Relaxed structures: Sr3CrN3

Films of Sr3CrN3 with (0001) faces were cut to different thicknesses. Each has the bulk's composition, and bare surfaces. Indices refer to the conventional cell of the ordered crystal (P63/m). The in-plane lattice was held at the bulk's, and all atoms relaxed.

Sr3CrN3 (P63/m), relaxed in PBE (Quantum ESPRESSO):
{"group": "P6_3/m", "cell": {"a": 7.819, "c": 5.244}, "sites": [["Cr", "2c", "1/3", "2/3", 0.25], ["N", "6h", 0.1224, 0.4374, 0.25], ["Sr", "6h", 0.0837, 0.3582, 0.75]]}

The (0001) surface of Sr3CrN3 (P63/m), 5.3 Å film, relaxed in PBE (Quantum ESPRESSO) (doubtful):
14
Lattice="7.8195 0 0 -3.9097 6.7719 0 0 0 15.6262" pbc="T T F"
Sr -0.782 2.359 6.519
Sr 2.258 4.915 6.519
Sr -1.476 6.27 6.519
N 4.861 0.818 6.612
N 2.187 2.153 6.612
N 4.681 3.801 6.612
Cr 3.91 2.257 6.716
Cr 0 4.515 8.911
N -0.771 2.971 9.014
N 1.722 4.619 9.014
N -0.952 5.954 9.014
Sr 5.385 0.502 9.107
Sr 1.652 1.857 9.107
Sr 4.692 4.413 9.107

The (0001) surface of Sr3CrN3 (P63/m), 7.9 Å film, relaxed in PBE (Quantum ESPRESSO) (doubtful):
21
Lattice="7.8195 0 0 -3.9097 6.7719 0 0 0 18.2524" pbc="T T F"
Sr -0.76 2.347 6.547
Sr 2.257 4.94 6.547
Sr -1.497 6.257 6.547
N 4.847 0.795 6.553
N 2.175 2.177 6.553
Cr 3.91 2.257 6.552
N 4.708 3.8 6.553
Sr 5.257 0.59 9.126
Sr 1.792 1.925 9.126
N -0.714 2.942 9.126
Sr 4.681 4.257 9.126
Cr 0 4.515 9.126
N 1.718 4.683 9.126
N -1.005 5.919 9.126
N 4.847 0.795 11.699
N 2.175 2.177 11.699
Sr -0.76 2.347 11.706
Cr 3.91 2.257 11.7
N 4.708 3.8 11.699
Sr 2.257 4.94 11.706
Sr -1.497 6.257 11.706

The (0001) surface of Sr3CrN3 (P63/m), 10.5 Å film, relaxed in PBE (Quantum ESPRESSO) (doubtful):
28
Lattice="7.8195 0 0 -3.9097 6.7719 0 0 0 20.8786" pbc="T T F"
Sr -0.756 2.335 6.526
Sr 2.266 4.95 6.526
Sr -1.51 6.259 6.526
N 4.838 0.795 6.576
N 2.179 2.185 6.576
Cr 3.91 2.257 6.616
N 4.712 3.792 6.576
Sr 5.304 0.578 9.125
Sr 1.758 1.889 9.125
N -0.725 2.95 9.102
Sr 4.667 4.305 9.125
Cr 0 4.515 9.051
N 1.718 4.669 9.102
N -0.993 5.925 9.102
N 4.902 0.847 11.777
N 2.192 2.103 11.777
Cr 3.91 2.257 11.827
Sr -0.757 2.467 11.754
N 4.635 3.822 11.777
Sr 2.151 4.883 11.754
Sr -1.394 6.194 11.754
N -0.802 2.98 14.302
Cr 0 4.515 14.263
N 1.73 4.587 14.302
N -0.928 5.977 14.302
Sr 5.42 0.513 14.353
Sr 1.644 1.822 14.353
Sr 4.666 4.437 14.353

The (0001) surface of Sr3CrN3 (P63/m), 13.1 Å film, relaxed in PBE (Quantum ESPRESSO) (doubtful):
35
Lattice="7.8195 0 0 -3.9097 6.7719 0 0 0 23.5048" pbc="T T F"
Sr -0.759 2.345 6.522
Sr 2.258 4.942 6.522
Sr -1.5 6.256 6.522
N 4.843 0.797 6.573
N 2.178 2.18 6.573
Cr 3.91 2.257 6.603
N 4.708 3.795 6.573
Sr 5.305 0.579 9.116
Sr 1.758 1.889 9.116
N -0.726 2.949 9.117
Sr 4.666 4.305 9.116
Cr 0 4.515 9.101
N 1.719 4.669 9.117
N -0.993 5.926 9.117
N 4.882 0.832 11.752
N 2.189 2.128 11.752
Cr 3.91 2.257 11.752
Sr -0.745 2.437 11.752
N 4.658 3.812 11.752
Sr 2.172 4.908 11.752
Sr -1.427 6.198 11.752
Sr 5.305 0.579 14.389
Sr 1.758 1.889 14.389
N -0.726 2.949 14.388
Sr 4.666 4.305 14.389
Cr 0 4.515 14.404
N 1.719 4.669 14.388
N -0.993 5.926 14.388
N 4.843 0.797 16.932
N 2.178 2.18 16.932
Cr 3.91 2.257 16.902
N 4.708 3.795 16.932
Sr -0.759 2.345 16.983
Sr 2.258 4.942 16.983
Sr -1.5 6.256 16.983
